Relaxed structures: Sc4TeSe3

One point defect at a time was put into Sc4TeSe3: Se vacancy (site 1 of 2); Se-on-Te antisite; O interstitial. The perfect cell has 32 atoms. Its lattice was held, and the atoms relaxed.

Sc4TeSe3 (Pmmm), relaxed in r2SCAN+rVV10:
{"group": "Pmmm", "cell": {"a": 3.925, "b": 5.565, "c": 7.855}, "sites": [["Sc", "1a", 0, 0, 0], ["Sc", "1c", 0, 0, 0.5], ["Sc", "2t", 0.5, 0.5, 0.2766], ["Se", "1g", 0, 0.5, 0.5], ["Se", "2s", 0.5, 0, 0.2516], ["Te", "1e", 0, 0.5, 0]]}

A neutral Se vacancy (site 1 of 2) in Sc4TeSe3 (Pmmm), 32-atom cell, relaxed in r2SCAN:
{"group": "Fmmm", "cell": {"a": 11.175, "b": 15.764, "c": 15.77}, "sites": [["Sc", "8d", 0.25, 0, 0.25], ["Sc", "8e", 0.25, 0.25, 0], ["Sc", "8f", 0.25, 0.25, 0.25], ["Sc", "8g", 0.2471, 0, 0.5], ["Sc", "16m", 0, 0.1113, 0.3975], ["Sc", "16m", 0, 0.1256, 0.1114], ["Se", "4a", 0, 0, 0], ["Se", "8h", 0, 0.2469, 0.5], ["Se", "32p", 0.2498, 0.1251, 0.1244], ["Te", "8c", 0, 0.25, 0.25], ["Te", "8i", 0, 0, 0.2489]]}

A neutral Se vacancy (site 1 of 2) in Sc4TeSe3 (Pmmm), 32-atom cell, relaxed in PBEsol:
{"group": "Fmmm", "cell": {"a": 11.033, "b": 15.543, "c": 15.594}, "sites": [["Sc", "8d", 0.25, 0, 0.25], ["Sc", "8e", 0.25, 0.25, 0], ["Sc", "8f", 0.25, 0.25, 0.25], ["Sc", "8g", 0.2462, 0, 0], ["Sc", "16m", 0, 0.1151, 0.3939], ["Sc", "16m", 0, 0.1262, 0.1116], ["Se", "4a", 0, 0, 0], ["Se", "8h", 0, 0.2467, 0.5], ["Se", "32p", 0.2496, 0.1248, 0.3757], ["Te", "8c", 0, 0.25, 0.25], ["Te", "8i", 0, 0, 0.2486]]}

A neutral Se vacancy (site 1 of 2) in Sc4TeSe3 (Pmmm), 32-atom cell, relaxed in r2SCAN+rVV10:
{"group": "Fmmm", "cell": {"a": 11.131, "b": 15.7, "c": 15.71}, "sites": [["Sc", "8d", 0.25, 0, 0.25], ["Sc", "8e", 0.25, 0.25, 0], ["Sc", "8f", 0.25, 0.25, 0.25], ["Sc", "8g", 0.2476, 0, 0.5], ["Sc", "16m", 0, 0.1115, 0.3969], ["Sc", "16m", 0, 0.1257, 0.1116], ["Se", "4a", 0, 0, 0], ["Se", "8h", 0, 0.2469, 0.5], ["Se", "32p", 0.2499, 0.1251, 0.1244], ["Te", "8c", 0, 0.25, 0.25], ["Te", "8i", 0, 0, 0.2487]]}

A neutral Se-on-Te antisite in Sc4TeSe3 (Pmmm), 32-atom cell, relaxed in r2SCAN:
{"group": "Fmmm", "cell": {"a": 11.175, "b": 15.764, "c": 15.77}, "sites": [["Sc", "8d", 0.25, 0, 0.25], ["Sc", "8e", 0.25, 0.25, 0], ["Sc", "8f", 0.25, 0.25, 0.25], ["Sc", "8g", 0.2365, 0, 0], ["Sc", "16m", 0, 0.118, 0.1311], ["Sc", "16m", 0, 0.1241, 0.3607], ["Se", "4a", 0, 0, 0], ["Se", "8c", 0, 0.25, 0.25], ["Se", "8i", 0, 0, 0.2491], ["Se", "32p", 0.2497, 0.1247, 0.1256], ["Te", "4b", 0, 0, 0.5], ["Te", "8h", 0, 0.2491, 0.5]]}

A neutral Se-on-Te antisite in Sc4TeSe3 (Pmmm), 32-atom cell, relaxed in PBEsol:
{"group": "Fmmm", "cell": {"a": 11.033, "b": 15.543, "c": 15.594}, "sites": [["Sc", "8d", 0.25, 0, 0.25], ["Sc", "8e", 0.25, 0.25, 0], ["Sc", "8f", 0.25, 0.25, 0.25], ["Sc", "8g", 0.2366, 0, 0], ["Sc", "16m", 0, 0.1187, 0.1304], ["Sc", "16m", 0, 0.1242, 0.3608], ["Se", "4a", 0, 0, 0], ["Se", "8c", 0, 0.25, 0.25], ["Se", "8i", 0, 0, 0.2485], ["Se", "32p", 0.25, 0.1247, 0.1254], ["Te", "4b", 0, 0, 0.5], ["Te", "8h", 0, 0.2483, 0.5]]}

A neutral Se-on-Te antisite in Sc4TeSe3 (Pmmm), 32-atom cell, relaxed in r2SCAN+rVV10:
{"group": "Fmmm", "cell": {"a": 11.131, "b": 15.7, "c": 15.71}, "sites": [["Sc", "8d", 0.25, 0, 0.25], ["Sc", "8e", 0.25, 0.25, 0], ["Sc", "8f", 0.25, 0.25, 0.25], ["Sc", "8g", 0.2367, 0, 0], ["Sc", "16m", 0, 0.1182, 0.131], ["Sc", "16m", 0, 0.1242, 0.3609], ["Se", "4a", 0, 0, 0], ["Se", "8c", 0, 0.25, 0.25], ["Se", "8i", 0, 0, 0.249], ["Se", "32p", 0.2498, 0.1247, 0.1255], ["Te", "4b", 0, 0, 0.5], ["Te", "8h", 0, 0.249, 0.5]]}

A neutral O interstitial in Sc4TeSe3 (Pmmm), 32-atom cell, relaxed in r2SCAN:
33
Lattice="-7.8821 5.5874 0 7.8821 5.5874 0 0 -5.5874 -7.8849" pbc="T T T"
Te -3.823 -2.8 -7.827
Te 3.823 -2.8 -7.827
Sc 0 5.73 -7.333
Se -5.498 -0.197 -6.07
Se 5.498 -0.197 -6.07
Se -1.926 -0.063 -5.923
Se 1.926 -0.063 -5.923
Sc -1.95 2.685 -5.711
Sc 1.95 2.685 -5.711
Sc -6.2 2.433 -5.643
Sc 6.2 2.433 -5.643
O 0 6.796 -5.573
Sc 0 0.327 -3.952
Se -4.035 2.805 -4.044
Se 4.035 2.805 -4.044
Se 0 2.976 -3.965
Sc -3.93 0.059 -3.888
Sc 3.93 0.059 -3.888
Sc 0 5.66 -3.904
Se 0 -2.339 -3.69
Sc -2.05 2.805 -2.278
Sc 2.05 2.805 -2.278
Sc -5.807 2.728 -2.104
Sc 5.807 2.728 -2.104
Se -1.899 5.591 -2.07
Se 1.899 5.591 -2.07
Se -1.946 0.034 -1.95
Se 1.946 0.034 -1.95
Sc -3.785 5.605 -0.253
Sc 3.785 5.605 -0.253
Te 0 2.881 -0.196
Sc 0 5.703 -0.046
Te 0 8.521 -0.003

A neutral O interstitial in Sc4TeSe3 (Pmmm), 32-atom cell, relaxed in PBEsol:
33
Lattice="-7.7716 5.5165 0 7.7716 5.5165 0 0 -5.5165 -7.7971" pbc="T T T"
Sc 0 0.124 -7.784
Te -3.757 -2.77 -7.687
Te 3.757 -2.77 -7.687
Sc 0 5.672 -7.298
Se -5.435 -0.192 -5.963
Se 5.435 -0.192 -5.963
Se -1.924 -0.103 -5.858
Se 1.924 -0.103 -5.858
Sc -1.874 2.629 -5.665
Sc 1.874 2.629 -5.665
Sc -6.128 2.489 -5.596
Sc 6.128 2.489 -5.596
O 0 6.772 -5.559
Se -3.971 2.743 -4.045
Se 3.971 2.743 -4.045
Sc 0 5.54 -3.973
Sc 0 0.274 -3.934
Se 0 2.896 -3.866
Sc -3.933 5.538 -3.807
Sc 3.933 5.538 -3.807
Se 0 -2.352 -3.582
Sc -2.083 2.783 -2.238
Sc 2.083 2.783 -2.238
Sc -5.651 2.733 -2.055
Sc 5.651 2.733 -2.055
Se -1.842 5.542 -2.069
Se 1.842 5.542 -2.069
Se -1.865 0.043 -1.895
Se 1.865 0.043 -1.895
Sc -3.75 5.524 -0.286
Sc 3.75 5.524 -0.286
Te 0 2.864 -0.24
Te 0 8.424 -0.038

A neutral O interstitial in Sc4TeSe3 (Pmmm), 32-atom cell, relaxed in r2SCAN+rVV10:
33
Lattice="-7.8502 5.5653 0 7.8502 5.5653 0 0 -5.5653 -7.8552" pbc="T T T"
Te -3.803 -2.794 -7.784
Te 3.803 -2.794 -7.784
Sc 0 5.714 -7.335
Se -5.488 -0.196 -6.025
Se 5.488 -0.196 -6.025
Se -1.92 -0.081 -5.901
Se 1.92 -0.081 -5.901
Sc -1.936 2.664 -5.693
Sc 1.936 2.664 -5.693
Sc -6.177 2.463 -5.635
Sc 6.177 2.463 -5.635
O 0 6.8 -5.581
Se -4.021 2.783 -4.038
Se 4.021 2.783 -4.038
Sc -3.895 0.042 -3.863
Sc 3.895 0.042 -3.863
Sc 0 0.306 -3.939
Se 0 2.95 -3.941
Sc 0 5.626 -3.938
Se 0 -2.351 -3.654
Sc -2.058 2.801 -2.267
Sc 2.058 2.801 -2.267
Sc -5.764 2.735 -2.081
Sc 5.764 2.735 -2.081
Se -1.886 5.58 -2.075
Se 1.886 5.58 -2.075
Se -1.922 0.036 -1.924
Se 1.922 0.036 -1.924
Sc -3.773 5.575 -0.251
Sc 3.773 5.575 -0.251
Te 0 2.879 -0.215
Sc 0 5.681 -0.042
Te 0 8.488 -0.003
